Relaxed structures: Ba2CoWO6

One point defect at a time was put into Ba2CoWO6: O vacancy; Ba vacancy; Co interstitial. The perfect cell has 30 atoms. Its lattice was held, and the atoms relaxed.

A neutral O vacancy in Ba2CoWO6 (Fm-3m), 30-atom cell, spin-polarized, relaxed in PBEsol (VASP):
29
Lattice="0 4.0105 -4.0105 0 4.0105 4.0105 12.0314 0 -4.0105" pbc="T T T"
O 7.996 4.01 -6.083
O 7.996 1.938 -4.01
W 4.177 4.01 -4.01
O 6.018 4.01 -4.01
Co 8.093 4.01 -4.01
O 10.122 4.01 -4.01
O 7.996 6.083 -4.01
O 3.914 4.01 -2.123
Ba 1.987 2.005 -2.005
Ba 6.08 2.005 -2.005
Ba 10.04 2.005 -2.005
O 0.041 4.01 -1.954
Ba 1.987 6.016 -2.005
Ba 6.08 6.016 -2.005
Ba 10.04 6.016 -2.005
O 7.996 4.01 -1.938
O 3.914 1.888 0
O 0.041 2.057 0
W 0.026 4.01 0
O 1.949 4.01 0
Co 3.974 4.01 0
O 6.042 4.01 0
W 8.01 4.01 0
O 9.926 4.01 0
Co 11.981 4.01 0
O 0.041 5.964 0
O 3.914 6.133 0
O 0.041 4.01 1.954
O 3.914 4.01 2.123

A neutral Ba vacancy in Ba2CoWO6 (Fm-3m), 30-atom cell, spin-polarized, relaxed in PBEsol (VASP):
{"group": "I-4m2", "cell": {"a": 5.672, "c": 24.063}, "sites": [["Ba", "2d", 0, 0.5, 0.75], ["Ba", "4f", 0, 0.5, 0.0872], ["Ba", "4f", 0, 0.5, 0.5838], ["Co", "2a", 0, 0, 0], ["Co", "4e", 0, 0, 0.3309], ["O", "4e", 0, 0, 0.0835], ["O", "4e", 0, 0, 0.2477], ["O", "4e", 0, 0, 0.4194], ["O", "8g", 0.2411, 0.2411, 0.5], ["O", "16j", 0.2372, 0.2454, 0.8351], ["W", "2b", 0, 0, 0.5], ["W", "4e", 0, 0, 0.1705]]}

A neutral Co interstitial in Ba2CoWO6 (Fm-3m), 30-atom cell, spin-polarized, relaxed in PBEsol (VASP):
{"group": "Imm2", "cell": {"a": 5.672, "b": 24.063, "c": 5.672}, "sites": [["Ba", "4d", 0, 0.1017, 0.4975], ["Ba", "4d", 0, 0.2517, 0.4902], ["Ba", "4d", 0, 0.4133, 0.4891], ["Co", "2a", 0, 0, 0.4331], ["Co", "2b", 0, 0.5, 0.991], ["Co", "4d", 0, 0.1681, 0.9916], ["O", "4c", 0.2172, 0, 0.7018], ["O", "4c", 0.2434, 0.5, 0.7081], ["O", "4d", 0, 0.0802, 0.9857], ["O", "4d", 0, 0.2516, 0.9897], ["O", "4d", 0, 0.4117, 0.9897], ["O", "8e", 0.238, 0.3308, 0.2352], ["O", "8e", 0.2393, 0.3311, 0.7467], ["W", "2a", 0, 0, 0.9814], ["W", "4d", 0, 0.3309, 0.9899]]}
